Relaxed structures: MoSSe

The amount of As in a sheet of MoSSe was varied, by putting it in place of one S atom in cells of 36, 21 and 12 atoms. In each cell the atoms and the in-plane lattice relaxed.

As substituting for S in a sheet of MoSSe, 8.33% As, relaxed in PBEsol (GPAW):
36
Lattice="0 11.0969 0 -9.6102 -5.5485 0 0 0 16.2364" pbc="T T F"
As 0 1.849 6.263
S -6.413 -3.699 6.508
S -8.011 -0.93 6.508
S -4.809 -0.927 6.512
S -1.599 -0.92 6.508
S -6.407 1.849 6.509
S -3.198 1.849 6.508
S -8.011 4.629 6.508
S -4.802 4.622 6.512
S -1.599 4.619 6.508
S -3.203 7.398 6.509
S 0 7.402 6.512
Mo -6.413 -1.853 8.038
Mo -3.201 -1.849 8.037
Mo -8.008 0.923 8.037
Mo -4.804 0.927 8.037
Mo -1.604 0.923 8.04
Mo -6.409 3.699 8.037
Mo -3.198 3.696 8.038
Mo 0 3.701 8.04
Mo -8.006 6.472 8.04
Mo -4.807 6.475 8.037
Mo -1.603 6.471 8.037
Mo 0 9.254 8.038
Se -8.006 -0.921 9.741
Se -4.807 -0.926 9.732
Se -6.407 1.849 9.736
Se -3.208 1.85 9.741
Se 0 1.849 9.716
Se -8.006 4.62 9.741
Se -4.804 4.623 9.732
Se -1.604 4.627 9.741
Se -6.402 7.398 9.741
Se -3.203 7.398 9.736
Se 0 7.4 9.732
Se -1.604 10.168 9.741

As substituting for S in a sheet of MoSSe, 14.3% As, spin-polarized, relaxed in PBEsol (GPAW):
21
Lattice="-1.6052 8.3407 0 -6.4207 -5.5605 0 0 0 16.2364" pbc="T T F"
As -6.421 -3.707 6.291
S -4.816 -0.932 6.52
S -1.606 -0.925 6.517
S -6.425 1.856 6.52
S -3.206 1.856 6.52
S -4.816 4.632 6.517
S -1.604 4.634 6.517
Mo -3.21 -1.859 8.039
Mo -6.419 -1.845 8.041
Mo -4.816 0.927 8.039
Mo -1.614 0.924 8.041
Mo -6.414 3.701 8.041
Mo -3.205 3.71 8.039
Mo -1.61 6.49 8.039
Se -6.421 -3.707 9.711
Se -4.809 -0.926 9.741
Se -1.608 -0.932 9.741
Se -6.423 1.848 9.741
Se -3.214 1.859 9.741
Se -4.81 4.634 9.741
Se -1.608 4.638 9.741

As substituting for S in a sheet of MoSSe, 25% As, spin-polarized, relaxed in PBEsol (GPAW):
12
Lattice="6.4172 0 0 -3.2086 5.5574 0 0 0 16.2364" pbc="T T F"
As 0 1.852 6.257
S 3.209 1.859 6.535
S -1.61 4.628 6.535
S 1.61 4.628 6.535
Mo 3.209 3.705 8.047
Mo 1.599 0.929 8.052
Mo 4.818 0.929 8.052
Mo 0 3.699 8.052
Se 0 1.852 9.735
Se 3.209 1.855 9.751
Se -1.607 4.63 9.751
Se 1.607 4.63 9.751
